Relaxed structures: La2CoAlO6

In La2CoAlO6, every Co atom was replaced by Mn or Ni. Each began in the structure of La2CoAlO6, and the atoms and the lattice relaxed within its symmetry.

La2CoAlO6 (R-3), relaxed in r2SCAN:
{"group": "R-3", "cell": {"a": 5.377, "c": 13.071}, "sites": [["Al", "3b", 0, 0, 0.5], ["Co", "3a", 0, 0, 0], ["La", "6c", 0, 0, 0.2498], ["O", "18f", 0.0019, 0.4643, 0.2496]]}

La2CoAlO6 (R-3), relaxed in PBEsol:
{"group": "R-3", "cell": {"a": 5.354, "c": 12.968}, "sites": [["Al", "3b", 0, 0, 0.5], ["Co", "3a", 0, 0, 0], ["La", "6c", 0, 0, 0.2497], ["O", "18f", 0.0011, 0.4603, 0.2498]]}

La2CoAlO6 (R-3), relaxed in r2SCAN+rVV10:
{"group": "R-3", "cell": {"a": 5.36, "c": 13.037}, "sites": [["Al", "3b", 0, 0, 0.5], ["Co", "3a", 0, 0, 0], ["La", "6c", 0, 0, 0.2498], ["O", "18f", 0.0018, 0.4663, 0.2496]]}

La2MnAlO6 (R-3), spin-polarized, unstable to distortion according to a learned potential, relaxed in r2SCAN:
{"group": "R-3", "cell": {"a": 5.478, "c": 13.263}, "sites": [["Al", "3b", 0, 0, 0.5], ["La", "6c", 0, 0, 0.2501], ["Mn", "3a", 0, 0, 0], ["O", "18f", 0.0084, 0.4526, 0.2482]]}

La2MnAlO6 (R-3), spin-polarized, unstable to distortion according to a learned potential, relaxed in PBEsol:
{"group": "R-3", "cell": {"a": 5.451, "c": 13.163}, "sites": [["Al", "3b", 0, 0, 0.5], ["La", "6c", 0, 0, 0.25], ["Mn", "3a", 0, 0, 0], ["O", "18f", 0.0073, 0.45, 0.2485]]}

La2MnAlO6 (R-3), spin-polarized, unstable to distortion according to a learned potential, relaxed in r2SCAN+rVV10:
{"group": "R-3", "cell": {"a": 5.462, "c": 13.224}, "sites": [["Al", "3b", 0, 0, 0.5], ["La", "6c", 0, 0, 0.2501], ["Mn", "3a", 0, 0, 0], ["O", "18f", 0.0083, 0.4539, 0.2482]]}

La2NiAlO6 (R-3), spin-polarized, relaxed in r2SCAN:
{"group": "R-3", "cell": {"a": 5.419, "c": 13.129}, "sites": [["Al", "3b", 0, 0, 0.5], ["La", "6c", 0, 0, 0.2496], ["Ni", "3a", 0, 0, 0], ["O", "18f", 0.0045, 0.46, 0.2487]]}

La2NiAlO6 (R-3), spin-polarized, relaxed in PBEsol:
{"group": "R-3", "cell": {"a": 5.396, "c": 13.026}, "sites": [["Al", "3b", 0, 0, 0.5], ["La", "6c", 0, 0, 0.2495], ["Ni", "3a", 0, 0, 0], ["O", "18f", 0.0035, 0.4561, 0.249]]}

La2NiAlO6 (R-3), spin-polarized, relaxed in r2SCAN+rVV10:
{"group": "R-3", "cell": {"a": 5.401, "c": 13.094}, "sites": [["Al", "3b", 0, 0, 0.5], ["La", "6c", 0, 0, 0.2497], ["Ni", "3a", 0, 0, 0], ["O", "18f", 0.0043, 0.462, 0.2488]]}
